Relaxed structures: PtS

In PtS, one Pt atom in 16 was replaced by Cu or In. All runs used one cell of 32 atoms, in which the atoms and the lattice relaxed.

In substituting for Pt in PtS (P42/mmc), 1 in 16, relaxed in r2SCAN (VASP):
{"group": "Fmm2", "cell": {"a": 12.331, "b": 14.115, "c": 13.996}, "sites": [["In", "4a", 0, 0, 0.0747], ["Pt", "4a", 0, 0, 0.376], ["Pt", "4a", 0, 0, 0.6232], ["Pt", "4a", 0, 0, 0.8811], ["Pt", "8c", 0, 0.2478, 0.6275], ["Pt", "8c", 0, 0.2495, 0.3723], ["Pt", "16e", 0.2466, 0.1327, 0.4992], ["Pt", "16e", 0.2484, 0.1256, 0.7506], ["S", "16e", 0.124, 0.125, 0.6254], ["S", "16e", 0.124, 0.1252, 0.3737], ["S", "16e", 0.1254, 0.1268, 0.876], ["S", "16e", 0.1302, 0.1341, 0.1244]]}

In substituting for Pt in PtS (P42/mmc), 1 in 16, relaxed in PBEsol (Quantum ESPRESSO):
{"group": "Fmm2", "cell": {"a": 12.234, "b": 13.994, "c": 13.917}, "sites": [["In", "4a", 0, 0, 0.0732], ["Pt", "4a", 0, 0, 0.3794], ["Pt", "4a", 0, 0, 0.6211], ["Pt", "4a", 0, 0, 0.8803], ["Pt", "8c", 0, 0.248, 0.6312], ["Pt", "8c", 0, 0.2496, 0.3687], ["Pt", "16e", 0.2469, 0.1359, 0.4994], ["Pt", "16e", 0.2487, 0.1229, 0.7505], ["S", "16e", 0.1242, 0.1253, 0.3739], ["S", "16e", 0.1242, 0.1251, 0.6255], ["S", "16e", 0.1255, 0.1269, 0.8755], ["S", "16e", 0.1301, 0.134, 0.1248]]}
